Relaxed structures: Ag9In2Sn

In Ag9In2Sn, every Ag atom was replaced by Cu, Pd or Au. Each began in the structure of Ag9In2Sn, and the atoms and the lattice relaxed within its symmetry.

Ag9In2Sn (P-3m1), relaxed in r2SCAN (VASP):
{"group": "P-3m1", "cell": {"a": 5.959, "c": 7.234}, "sites": [["Ag", "3f", 0, 0.5, 0.5], ["Ag", "6i", 0.1674, 0.3349, 0.8347], ["In", "2d", "1/3", "2/3", 0.1667], ["Sn", "1b", 0, 0, 0.5]]}

Ag9In2Sn (P-3m1), relaxed in WC (SIESTA):
{"group": "P-3m1", "cell": {"a": 5.899, "c": 7.174}, "sites": [["Ag", "3f", 0, 0.5, 0.5], ["Ag", "6i", 0.1674, 0.3348, 0.8348], ["In", "2d", "1/3", "2/3", 0.1676], ["Sn", "1b", 0, 0, 0.5]]}

Cu9In2Sn (P-3m1), relaxed in PBEsol (GPAW):
{"group": "P-3m1", "cell": {"a": 5.387, "c": 6.561}, "sites": [["Cu", "3f", 0, 0.5, 0.5], ["Cu", "6i", 0.1667, 0.3335, 0.8326], ["In", "2d", "1/3", "2/3", 0.1643], ["Sn", "1b", 0, 0, 0.5]]}

Cu9In2Sn (P-3m1), relaxed in WC (SIESTA):
{"group": "P-3m1", "cell": {"a": 5.389, "c": 6.57}, "sites": [["Cu", "3f", 0, 0.5, 0.5], ["Cu", "6i", 0.1668, 0.3336, 0.8332], ["In", "2d", "1/3", "2/3", 0.1654], ["Sn", "1b", 0, 0, 0.5]]}

Pd9In2Sn (P-3m1), relaxed in PBEsol (GPAW):
{"group": "P-3m1", "cell": {"a": 5.615, "c": 6.885}, "sites": [["In", "2d", "1/3", "2/3", 0.1642], ["Pd", "3f", 0, 0.5, 0.5], ["Pd", "6i", 0.1664, 0.3328, 0.8322], ["Sn", "1b", 0, 0, 0.5]]}

Pd9In2Sn (P-3m1), relaxed in WC (SIESTA):
{"group": "P-3m1", "cell": {"a": 5.641, "c": 6.914}, "sites": [["In", "2d", "1/3", "2/3", 0.1645], ["Pd", "3f", 0, 0.5, 0.5], ["Pd", "6i", 0.1665, 0.333, 0.8324], ["Sn", "1b", 0, 0, 0.5]]}

Au9In2Sn (P-3m1), unstable to distortion according to a learned potential, relaxed in PBEsol (GPAW):
{"group": "P-3m1", "cell": {"a": 5.926, "c": 7.199}, "sites": [["Au", "3f", 0, 0.5, 0.5], ["Au", "6i", 0.1678, 0.3356, 0.836], ["In", "2d", "1/3", "2/3", 0.1695], ["Sn", "1b", 0, 0, 0.5]]}

Au9In2Sn (P-3m1), unstable to distortion according to a learned potential, relaxed in WC (SIESTA):
{"group": "P-3m1", "cell": {"a": 5.915, "c": 7.2}, "sites": [["Au", "3f", 0, 0.5, 0.5], ["Au", "6i", 0.1678, 0.3356, 0.8358], ["In", "2d", "1/3", "2/3", 0.1694], ["Sn", "1b", 0, 0, 0.5]]}

Pd9In2Sn (P-3m1), held on the lattice of Ag9In2Sn, relaxed in r2SCAN (VASP):
{"group": "P-3m1", "cell": {"a": 5.959, "c": 7.235}, "sites": [["In", "2d", "1/3", "2/3", 0.1613], ["Pd", "3f", 0, 0.5, 0.5], ["Pd", "6i", 0.166, 0.3321, 0.8305], ["Sn", "1b", 0, 0, 0.5]]}

Pd9In2Sn (P-3m1), held on the lattice of Ag9In2Sn, relaxed in PBEsol (GPAW):
{"group": "P-3m1", "cell": {"a": 5.883, "c": 7.146}, "sites": [["In", "2d", "1/3", "2/3", 0.1626], ["Pd", "3f", 0, 0.5, 0.5], ["Pd", "6i", 0.1662, 0.3324, 0.8311], ["Sn", "1b", 0, 0, 0.5]]}

Pd9In2Sn (P-3m1), held on the lattice of Ag9In2Sn, relaxed in WC (SIESTA):
{"group": "P-3m1", "cell": {"a": 5.9, "c": 7.173}, "sites": [["In", "2d", "1/3", "2/3", 0.1633], ["Pd", "3f", 0, 0.5, 0.5], ["Pd", "6i", 0.1664, 0.3327, 0.8316], ["Sn", "1b", 0, 0, 0.5]]}
